Computed properties of Ba2HgSn (P4/mmm)

This crystal was modelled from Sr2HgSn (Fm-3m) by rearranging the Sn and Hg atoms into a pattern of space group P4/mmm, then replacing Sr by Ba.

Structure relaxed by r2SCAN in the program VASP. Also run on that structure: the hybrid HSE06 (VASP). Relaxed separately: PBEsol (GPAW) and the machine-learned potential PET-MAD-S 1.6.

Computing times, on virtual CPUs of a shared Intel Xeon server
Method | k-points | One run
r2SCAN (VASP) | 7×7×9 | not given
r2SCAN (GPAW) | 7×7×9 | 2.7 min on 4 CPUs
PBEsol (GPAW) | 7×7×9 | 2.1 min on 2 CPUs
MS-PBEl (VASP) | 7×7×9 | not given
HSE06 (VASP) | 6×6×8 | not given
PET-MAD-S 1.6 | n/a | under 1 s on 1 CPU
One run is the wall time to compute the 4-atom cell from scratch, at fixed geometry with those k-points, plus any analysis of its bands, orbitals and charges, which differs between methods. HSE06 (VASP) takes its exact exchange from every second k-point along each axis.

A machine-learned potential finds that this structure, once disturbed, distorts and gains at least 13 meV per atom. HSE06 tends to make a metal's bands too wide and its moments too large, so a GGA is often nearer to measurement. The density of states is a broadened average over interpolated bands, and can be 20% or more from the value at the Fermi level itself.

The crystal is tetragonal (P4/mmm). Its primitive cell in extended XYZ format, in Å:
4
Lattice="0 4.229 4.229 0 4.229 -4.229 -4.2089 0 0" pbc="T T T"
Ba -2.104 2.114 2.114
Ba -2.104 2.114 -2.114
Sn 0 0 0
Hg 0 4.229 0

Property | r2SCAN | HSE06 | PBEsol | PET-MAD-S 1.6
Formation energy (eV/atom) | −0.682 | n/a | −0.601 | −0.725
Volume per atom (Å³) | 37.64 | n/a | 35.90 | 36.95
Bulk modulus (GPa) | n/a | n/a | n/a | 34
Density of states within 0.4 eV of E_F (states/eV per atom) | 0.57 | 0.44 | 0.66 | n/a

It has no band gap in r2SCAN. It has none in HSE06 either.

At 0 K, PET-MAD-S 1.6 finds no imaginary vibration in a supercell of 64 atoms.